Relaxed structures: Fe3SO6

Hydrostatic pressure was applied to Fe3SO6. The atoms and the lattice relaxed at each pressure.

Fe3SO6 (R3), spin-polarized, unstable to distortion according to a learned potential, relaxed in PBEsol (GPAW):
{"group": "R3", "cell": {"a": 5.189, "c": 15.024}, "sites": [["Fe", "3a", 0, 0, 0.0266], ["Fe", "3a", 0, 0, 0.1996], ["Fe", "3a", 0, 0, 0.4821], ["O", "9b", 0.0178, 0.2827, 0.626], ["O", "9b", 0.0277, 0.7271, 0.1237], ["S", "3a", 0, 0, 0.6742]]}

Fe3SO6 (R3), at 5 GPa, spin-polarized, relaxed in r2SCAN (VASP):
{"group": "R3", "cell": {"a": 5.147, "c": 14.485}, "sites": [["Fe", "3a", 0, 0, 0.0253], ["Fe", "3a", 0, 0, 0.2053], ["Fe", "3a", 0, 0, 0.4778], ["O", "9b", 0.0049, 0.2765, 0.625], ["O", "9b", 0.0159, 0.7206, 0.1244], ["S", "3a", 0, 0, 0.6752]]}

Fe3SO6 (R3), at 5 GPa, spin-polarized, relaxed in PBEsol (GPAW):
{"group": "R3", "cell": {"a": 5.088, "c": 14.396}, "sites": [["Fe", "3a", 0, 0, 0.5196], ["Fe", "3a", 0, 0, 0.7951], ["Fe", "3a", 0, 0, 0.9754], ["O", "9b", 0.0467, 0.6772, 0.5434], ["O", "9b", 0.0565, 0.3857, 0.0419], ["S", "3a", 0, 0, 0.3226]]}

Fe3SO6 (R3), at 10 GPa, spin-polarized, relaxed in r2SCAN (VASP):
{"group": "R3", "cell": {"a": 5.098, "c": 13.996}, "sites": [["Fe", "3a", 0, 0, 0.5219], ["Fe", "3a", 0, 0, 0.7921], ["Fe", "3a", 0, 0, 0.9781], ["O", "9b", 0.0011, 0.2758, 0.3753], ["O", "9b", 0.0474, 0.6752, 0.5431], ["S", "3a", 0, 0, 0.321]]}

Fe3SO6 (R3), at 10 GPa, spin-polarized, relaxed in PBEsol (GPAW):
{"group": "R3", "cell": {"a": 5.044, "c": 13.82}, "sites": [["Fe", "3a", 0, 0, 0.0205], ["Fe", "3a", 0, 0, 0.208], ["Fe", "3a", 0, 0, 0.4814], ["O", "9b", 0.0024, 0.7065, 0.1219], ["O", "9b", 0.0547, 0.3862, 0.291], ["S", "3a", 0, 0, 0.6829]]}

Fe3SO6 (R3), at 15 GPa, spin-polarized, relaxed in r2SCAN (VASP):
{"group": "R3", "cell": {"a": 5.069, "c": 13.508}, "sites": [["Fe", "3a", 0, 0, 0.5204], ["Fe", "3a", 0, 0, 0.7898], ["Fe", "3a", 0, 0, 0.9829], ["O", "9b", 0.0059, 0.2778, 0.3754], ["O", "9b", 0.0433, 0.6709, 0.5445], ["S", "3a", 0, 0, 0.3159]]}

Fe3SO6 (R3), at 15 GPa, spin-polarized, relaxed in PBEsol (GPAW):
{"group": "R3", "cell": {"a": 5.019, "c": 13.267}, "sites": [["Fe", "3a", 0, 0, 0.0153], ["Fe", "3a", 0, 0, 0.2113], ["Fe", "3a", 0, 0, 0.4826], ["O", "9b", 0.0387, 0.6714, 0.7869], ["O", "9b", 0.0573, 0.3845, 0.2907], ["S", "3a", 0, 0, 0.6897]]}
